Monoclinic ZrTi6N7 from first principles

The starting structure is that of TiN (Fm-3m), with 1/7 of the Ti replaced by Zr in one ordered arrangement.

How was it computed?
We optimised the atoms and lattice with plane-wave PBEsol in VASP, keeping the symmetry. For comparison we relaxed it with the machine-learned potential SevenNet-l3i5.

Computing times, on virtual CPUs of a shared server
Method | k-points | One run
PBEsol (VASP) | 12×12×4 | 3.7 min on 12 CPUs
SevenNet-l3i5 | n/a | 1.6 s on 1 CPU
One run is the wall time to compute the 14-atom cell from scratch, at fixed geometry with those k-points, plus any analysis of its bands, orbitals and charges, which differs between methods.

The density of states is a broadened average over interpolated bands, and can be 20% or more from the value at the Fermi level itself.

Where are the atoms?
The crystal is monoclinic, C2/m (No. 12), with a = 9.989 Å, b = 3.017 Å, c = 9.051 Å, β = 95.8°. Its sites are N 4i (0.429, 0, 0.223), 4i (0.152, 0, 0.077), 4i (0.285, 0, 0.641), 2c (0, 0, 1/2); Ti 4i (0.357, 0, 0.430), 4i (0.786, 0, 0.149), 4i (0.073, 0, 0.292); Zr 2b (0, 1/2, 0).

What does the calculation predict?
Property | Method and value
Formation energy (eV/atom) | PBEsol gives −1.929, SevenNet-l3i5 gives −1.739
Volume per atom (Å³) | PBEsol gives 9.69, SevenNet-l3i5 gives 9.98
Bulk modulus (GPa) | SevenNet-l3i5 gives 283
Density of states within 0.4 eV of E_F (states/eV per atom) | PBEsol gives 0.40

It has no band gap in PBEsol, and the states at the Fermi level are mainly Ti d.

What is known of its stability?
At 0 K, SevenNet-l3i5 finds no imaginary vibration in a supercell of 56 atoms.